Relaxed structures: HgFeC4N4S4

In HgFeC4N4S4, one S atom in 8 was replaced by Se or Br. All runs used one cell of 28 atoms, in which the atoms and the lattice relaxed.

Se substituting for S in HgFeC4N4S4 (I-4), 1 in 8, spin-polarized, relaxed in PBEsol:
28
Lattice="5.5647 5.5393 2.3811 5.5593 -5.5494 2.4139 -0.0339 0.0311 -9.5186" pbc="T T T"
Se 1.727 1.31 -7.961
Hg 5.53 -5.487 -7.063
N 5.053 -1.476 -7.027
Fe 5.519 0.033 -5.954
N 7.036 -0.42 -4.888
N 4.02 0.475 -4.857
C 7.98 -0.719 -4.247
C 3.068 0.756 -4.221
S 4.393 -3.771 -3.775
S 6.708 3.746 -3.807
S 9.258 -1.171 -3.338
S 1.77 1.179 -3.322
C 4.828 -2.474 -2.881
C 6.305 2.448 -2.9
Hg 5.557 5.522 -2.355
N 5.12 -1.522 -2.251
N 6.037 1.495 -2.259
Fe 5.592 -0.013 -1.183
N 7.087 -0.466 -0.091
N 4.084 0.464 -0.104
C 3.155 0.772 0.545
C 8.03 -0.752 0.555
S 4.352 -3.764 0.984
S 6.694 3.769 0.958
S 9.314 -1.18 1.473
C 4.789 -2.461 1.865
C 6.273 2.473 1.86
N 5.992 1.519 2.494

Se substituting for S in HgFeC4N4S4 (I-4), 1 in 8, spin-polarized, relaxed in HISS (doubtful: it relaxed to a cell whose proportions differ from the given one's by over 8%):
28
Lattice="5.6326 5.6048 2.6252 5.6081 -5.6172 2.7106 -0.0575 0.0735 -10.5382" pbc="T T T"
Se 1.766 1.237 -8.935
Hg 5.555 -5.498 -7.741
N 5.112 -1.496 -7.724
Fe 5.562 0.09 -6.592
N 7.16 -0.288 -5.442
N 3.964 0.439 -5.426
C 8.051 -0.566 -4.77
C 3.055 0.675 -4.762
S 6.624 3.777 -4.087
S 4.581 -3.8 -4.026
S 9.283 -0.994 -3.784
S 1.793 1.043 -3.787
C 4.989 -2.525 -3.085
C 6.25 2.512 -3.12
Hg 5.602 5.596 -2.599
N 6.009 1.602 -2.459
N 5.253 -1.61 -2.441
Fe 5.653 -0.001 -1.318
N 4.073 0.455 -0.159
N 7.212 -0.443 -0.147
C 8.111 -0.687 0.528
C 3.181 0.717 0.512
S 6.636 3.81 1.213
S 4.525 -3.795 1.269
S 9.358 -1.062 1.518
C 4.913 -2.499 2.185
C 6.272 2.534 2.166
N 6.034 1.614 2.816

Se substituting for S in HgFeC4N4S4 (I-4), 1 in 8, spin-polarized, relaxed in HSE06 (doubtful: it relaxed to a cell whose proportions differ from the given one's by over 8%):
28
Lattice="5.6402 5.6122 2.7211 5.6272 -5.6398 2.8164 -0.0604 0.081 -10.9319" pbc="T T T"
Se 1.813 1.207 -9.318
Hg 5.575 -5.508 -8.029
N 5.151 -1.481 -7.971
N 5.962 1.682 -7.966
Fe 5.574 0.094 -6.831
N 7.16 -0.266 -5.675
N 3.985 0.423 -5.661
C 8.048 -0.534 -4.976
C 3.078 0.645 -4.972
S 6.582 3.74 -4.203
S 4.646 -3.788 -4.136
S 9.264 -0.946 -3.959
S 1.83 0.993 -3.964
C 5.035 -2.524 -3.167
C 6.229 2.492 -3.202
Hg 5.607 5.602 -2.698
N 5.286 -1.608 -2.5
N 6.001 1.585 -2.514
Fe 5.666 -0.01 -1.371
N 7.213 -0.427 -0.192
N 4.099 0.421 -0.202
C 8.107 -0.666 0.508
C 3.211 0.681 0.493
S 6.596 3.774 1.297
S 4.587 -3.771 1.36
S 9.334 -1.028 1.533
C 4.962 -2.489 2.306
C 6.249 2.516 2.288

Br substituting for S in HgFeC4N4S4 (I-4), 1 in 8, spin-polarized, relaxed in PBEsol:
28
Lattice="5.6884 5.5125 2.2687 5.6581 -5.5471 2.3831 0.0254 0.112 -9.3823" pbc="T T T"
Br 1.851 1.471 -7.903
N 5.109 -1.409 -6.924
N 6.104 1.565 -6.831
Fe 5.565 0.055 -5.807
N 7.09 -0.429 -4.774
Hg 0.065 0.008 -4.725
N 4.072 0.508 -4.717
C 8.098 -0.672 -4.213
C 3.117 0.773 -4.078
S 4.846 -3.664 -3.885
S 6.913 3.699 -3.836
S 9.507 -1.053 -3.472
S 1.796 1.175 -3.198
C 5.145 -2.391 -2.888
C 6.494 2.445 -2.873
N 5.325 -1.469 -2.179
N 6.205 1.533 -2.186
Fe 5.756 0.041 -1.1
N 4.217 0.553 -0.069
N 7.252 -0.4 -0.008
C 8.24 -0.733 0.542
C 3.276 0.882 0.541
S 4.363 -3.584 0.686
S 7.046 3.662 1.093
S 9.598 -1.267 1.293
C 4.798 -2.409 1.735
C 6.471 2.387 1.951
Hg 10.88 -0.223 3.942
